Monoclinic In4Al2N5Sb from first principles

This crystal was derived from In4Al2As5Sb (Cm; itself made from InAs by substitution) by replacing As by N.

VASP relaxed the cell in r2SCAN, with PBE PAW potentials (N, Al, In_d, Sb), a 520 eV cutoff, Gaussian smearing of 0.1 eV. A copy was also relaxed with PBEsol (VASP) and the machine-learned potential PET-MAD-S 1.6.

Computing times, on virtual CPUs of a shared Intel Xeon server
Method | k-points | One run
r2SCAN (VASP) | 8×8×8 | 3.7 min on 12 CPUs
PBEsol (VASP) | 8×8×8 | 2.3 min on 8 CPUs
revTPSS (VASP) | 8×8×8 | 7.2 min on 8 CPUs
PET-MAD-S 1.6 | n/a | under 1 s on 1 CPU
One run is the wall time to compute the 12-atom cell from scratch, at fixed geometry with those k-points, plus any analysis of its bands, orbitals and charges, which differs between methods.

An atom moved by 2.4 Å as the cell relaxed, so its bonds may not be those that it was built with. The cell's proportions changed by 74% as it relaxed. A machine-learned potential finds that this structure, once disturbed, distorts and gains at least 97 meV per atom. The density of states is a broadened average over interpolated bands, and can be 20% or more from the value at the Fermi level itself.

The crystal is monoclinic (Cm). Its primitive cell in extended XYZ format, in Å:
12
Lattice="-3.2817 0.0002 0.0002 -0.0003 0.6754 -5.7523 1.6402 -10.4722 -2.6226" pbc="T T T"
Al -1.641 -8.429 -2.374
Al -1.641 -0.29 -0.975
N -1.642 -10.252 -2.712
N -0.001 -7.133 -7.283
N -1.641 -2.156 -1.055
N -0.001 -9.947 -5.298
N -1.641 -7.299 -3.907
In 0 -3.247 -1.775
In 0 -0.103 -3.889
In -0.001 -7.709 -5.204
In -1.641 -5.759 -2.403
Sb 0 -2.873 -4.618

Property | Method and value
Formation energy (eV/atom) | r2SCAN gives −0.305, PBEsol gives −0.219, PET-MAD-S 1.6 gives −0.302
Volume per atom (Å³) | r2SCAN gives 16.96, PBEsol gives 16.67, PET-MAD-S 1.6 gives 16.99
Density of states within 0.4 eV of E_F (states/eV per atom) | r2SCAN gives 0.22, PBEsol gives 0.21

It has no band gap in r2SCAN, and the states at the Fermi level are mainly N p and Sb p.

At 0 K, PET-MAD-S 1.6 finds it unstable, with imaginary vibration at the zone centre (down to 59i cm⁻¹).